Computed properties of SrGe2As2 (R-3m)

The starting structure is a calculated one from the Alexandria database (agm002151989).

How was it computed?
Structure relaxed by r2SCAN+rVV10 in the program VASP. Also run on that structure: MGGAC (VASP). Relaxed separately: rev-vdW-DF2 (VASP) and LDA (GPAW).

Computing times, on virtual CPUs of a shared Intel Xeon server
Method | k-points | One run
r2SCAN+rVV10 (VASP) | 7×7×7 | not given
rev-vdW-DF2 (VASP) | 7×7×7 | not given
LDA (GPAW) | 7×7×7 | 1.7 min on 2 CPUs
r2SCAN (GPAW) | 7×7×7 | 7.9 min on 2 CPUs
MGGAC (VASP) | 7×7×7 | not given
One run is the wall time to compute the 5-atom cell from scratch, at fixed geometry with those k-points, plus any analysis of its bands, orbitals and charges, which differs between methods.

MGGAC is a meta-GGA whose exchange comes from a model hole and depends on the kinetic energy density alone.

Where are the atoms?
data_SrGe2As2
_symmetry_space_group_name_H-M 'R-3m'
_symmetry_Int_Tables_number 166
_cell_length_a 4.004
_cell_length_b 4.004
_cell_length_c 25.584
_cell_angle_alpha 90
_cell_angle_beta 90
_cell_angle_gamma 120
loop_
_atom_site_label
_atom_site_fract_x
_atom_site_fract_y
_atom_site_fract_z
Ge1 0 0 0.205
As1 0 0 0.4144
Sr1 0 0 0

Sr has 6 As at 3.11 Å.

What does the calculation predict?
Property | Method and value
Band gap (eV) | r2SCAN+rVV10 gives 0.00, rev-vdW-DF2 gives 0.00, MGGAC gives 0.24, LDA gives 0.00
Formation energy (eV/atom) | r2SCAN+rVV10 gives −0.480, rev-vdW-DF2 gives −0.448, LDA gives −0.453
Volume per atom (Å³) | r2SCAN+rVV10 gives 23.68, rev-vdW-DF2 gives 24.21, LDA gives 22.62

It has no band gap in r2SCAN+rVV10.